NbGaO2 (R-3m)

This crystal was derived from VGaO2 (R-3m) by replacing V by Nb.

r2SCAN: meta-GGA DFT (VASP), gave the structure
RPA@r2SCAN: random-phase approximation (VASP), at the r2SCAN geometry
MACE-MPA-0: machine-learned potential, relaxed for itself

Computing times, on virtual CPUs of a shared Intel Xeon server
Method | k-points | One run
r2SCAN (VASP) | 16×16×16 | not given
r2SCAN+rVV10 (VASP) | 16×16×16 | not given
HSE06 (VASP) | 9×9×9 | not given
RPA@r2SCAN (VASP) | n/a | not given
MACE-MPA-0 | n/a | under 1 s on 1 CPU
PBEsol+DMFT (w2dynamics) | 16×16×16 | 8.7 min on 8 CPUs
One run is the wall time to compute the 4-atom cell from scratch, at fixed geometry with those k-points, plus any analysis of its bands, orbitals and charges, which differs between methods. The RPA's time for a cell covers about twenty starts of its program, on the primitive cell and several k-meshes, which count as one run. DMFT's k-points and times are for primitive cells, which can have fewer atoms, and one run covers its bands and all the iterations of its loop.

A machine-learned potential finds that this structure, once disturbed, distorts and gains at least 35 meV per atom. The RPA's numerical error is about 5 meV per atom in a crystal with a clear gap and 15 in one without, or at times three times that, so it doesn't resolve smaller differences. The Fermi velocity is from interpolated bands, which at times puts it 10 to 20% too low. The density of states is a broadened average over interpolated bands, and can be 20% or more from the value at the Fermi level itself.

Property | Method and value
Formation energy (eV/atom) | r2SCAN gives −1.851, RPA@r2SCAN gives −1.761
Volume per atom (Å³) | r2SCAN gives 12.58, MACE-MPA-0 gives 13.77
Bulk modulus (GPa) | MACE-MPA-0 gives 70
Density of states at E_F (states/eV per atom) | r2SCAN gives 0.36
Mean Fermi velocity (10⁵ m/s) | r2SCAN gives 5.6

It has no band gap in r2SCAN, and the states at the Fermi level are mainly Nb d and O p. Dynamical mean-field theory (PBEsol+DMFT in w2dynamics; U = 3.1 eV and J = 0.48 eV on Nb d; a static U of 8 eV on O p) describes the paramagnet at 600 K. Such results depend on U and J, and some true Mott insulators stay metals. The paramagnet is a Fermi liquid. It has a mass enhancement of 1.1 and no large unscreened d moment.

At 0 K, MACE-MPA-0 finds it unstable, with imaginary vibration in a supercell of 64 atoms (down to 177i cm⁻¹).

data_NbGaO2
_symmetry_space_group_name_H-M 'R-3m'
_symmetry_Int_Tables_number 166
_cell_length_a 2.901
_cell_length_b 2.901
_cell_length_c 20.726
_cell_angle_alpha 90
_cell_angle_beta 90
_cell_angle_gamma 120
loop_
_atom_site_label
_atom_site_fract_x
_atom_site_fract_y
_atom_site_fract_z
O1 0 0 0.104
Nb1 0 0 0.5
Ga1 0 0 0